Relaxed structures: HgGa2Se4

One point defect at a time was put into HgGa2Se4: Hg-on-Ga antisite (site 1 of 2); Ga vacancy (site 2 of 2); Se-on-Ga antisite (site 2 of 2). The perfect cell has 35 atoms. Its lattice was held, and the atoms relaxed.

A neutral Hg-on-Ga antisite (site 1 of 2) in HgGa2Se4 (I-4), 35-atom cell, relaxed in r2SCAN:
{"group": "I-4", "cell": {"a": 12.989, "c": 10.848}, "sites": [["Ga", "2c", 0, 0.5, 0.25], ["Ga", "8g", 0.0956, 0.7943, 0.7552], ["Ga", "8g", 0.1014, 0.3011, 0.0021], ["Hg", "2a", 0, 0, 0], ["Hg", "2b", 0, 0, 0.5], ["Hg", "8g", 0.0955, 0.295, 0.5004], ["Se", "8g", 0.0369, 0.6449, 0.8684], ["Se", "8g", 0.0546, 0.1612, 0.1381], ["Se", "8g", 0.0578, 0.1452, 0.6556], ["Se", "8g", 0.0626, 0.6515, 0.3575], ["Se", "8g", 0.2399, 0.2552, 0.8633]]}

A neutral Hg-on-Ga antisite (site 1 of 2) in HgGa2Se4 (I-4), 35-atom cell, relaxed in PBEsol:
{"group": "I-4", "cell": {"a": 12.797, "c": 10.812}, "sites": [["Ga", "2c", 0, 0.5, 0.25], ["Ga", "8g", 0.0953, 0.7948, 0.7547], ["Ga", "8g", 0.1015, 0.3013, 0.0019], ["Hg", "2a", 0, 0, 0], ["Hg", "2b", 0, 0, 0.5], ["Hg", "8g", 0.0965, 0.295, 0.5009], ["Se", "8g", 0.0364, 0.6409, 0.8654], ["Se", "8g", 0.0504, 0.1617, 0.1403], ["Se", "8g", 0.0617, 0.1438, 0.6571], ["Se", "8g", 0.0625, 0.6556, 0.3559], ["Se", "8g", 0.2394, 0.2509, 0.8606]]}

A neutral Se-on-Ga antisite (site 2 of 2) in HgGa2Se4 (I-4), 35-atom cell, spin-polarized, relaxed in r2SCAN:
35
Lattice="-8.7132 2.9044 -5.4242 2.9044 8.7132 5.4242 8.7132 -2.9044 -5.4242" pbc="T T T"
Se 2.567 0.3 -8.415
Se 4.626 -1.423 -6.942
Se -1.322 4.428 -6.908
Se 1.147 1.569 -6.782
Ga 5.844 -0.073 -5.405
Hg -2.908 2.863 -5.419
Ga -0.006 5.805 -5.41
Hg 2.989 2.931 -5.323
Se -4.29 4.66 -3.953
Se 4.217 6.889 -4.003
Se 7.233 -1.342 -3.88
Se -1.393 1.308 -3.859
Se 4.466 1.27 -3.899
Se 1.365 4.503 -3.891
Se -1.374 7.123 -3.91
Ga 0.012 2.899 -2.674
Ga 5.819 2.904 -2.712
Ga 0.014 8.699 -2.697
Se 9.981 4.24 -1.554
Se -4.217 7.278 -1.556
Se 1.617 1.524 -1.477
Se -1.587 4.259 -1.473
Se 4.251 4.332 -1.543
Se 1.61 7.339 -1.472
Se -1.605 10.065 -1.484
Hg 5.899 5.89 -0.065
Ga 2.963 2.961 -0.045
Hg -0.002 5.799 0.007
Ga -2.95 8.659 -0.025
Ga 2.878 8.697 0.073
Se 1.537 4.184 1.479
Se -1.537 7.4 1.488
Se 4.285 7.371 1.513
Ga 2.891 5.773 2.7
Hg 2.873 8.666 5.373

A neutral Se-on-Ga antisite (site 2 of 2) in HgGa2Se4 (I-4), 35-atom cell, spin-polarized, relaxed in PBEsol:
35
Lattice="-8.5844 2.8615 -5.4061 2.8615 8.5844 5.4061 8.5844 -2.8615 -5.4061" pbc="T T T"
Se 2.569 0.266 -8.374
Se 4.61 -1.487 -6.964
Se 1.098 1.575 -6.857
Se -1.273 4.311 -6.91
Ga 5.75 -0.091 -5.411
Hg -2.88 2.852 -5.373
Hg 2.919 2.864 -5.354
Ga -0.007 5.725 -5.397
Se 4.345 1.216 -3.894
Se 1.401 4.458 -3.873
Se -4.152 4.648 -3.881
Se 4.1 6.775 -3.913
Se -1.411 6.983 -3.871
Se 7.147 -1.289 -3.835
Se -1.398 1.266 -3.842
Ga 5.725 2.843 -2.714
Ga 0.029 2.851 -2.666
Ga -0.011 8.576 -2.68
Se 9.809 4.248 -1.561
Se 4.156 4.293 -1.564
Se -4.132 7.157 -1.559
Se 1.625 1.451 -1.47
Se -1.584 4.228 -1.496
Se 1.598 7.187 -1.498
Se -1.618 9.972 -1.475
Hg 5.813 5.781 -0.078
Ga 2.932 2.91 -0.018
Hg -0.007 5.712 0.009
Hg 11.413 5.689 -0.015
Ga -2.919 8.548 0.008
Ga 2.842 8.572 0.043
Se 1.479 4.109 1.505
Se -1.476 7.313 1.514
Se 4.278 7.296 1.505
Ga 2.85 5.717 2.691
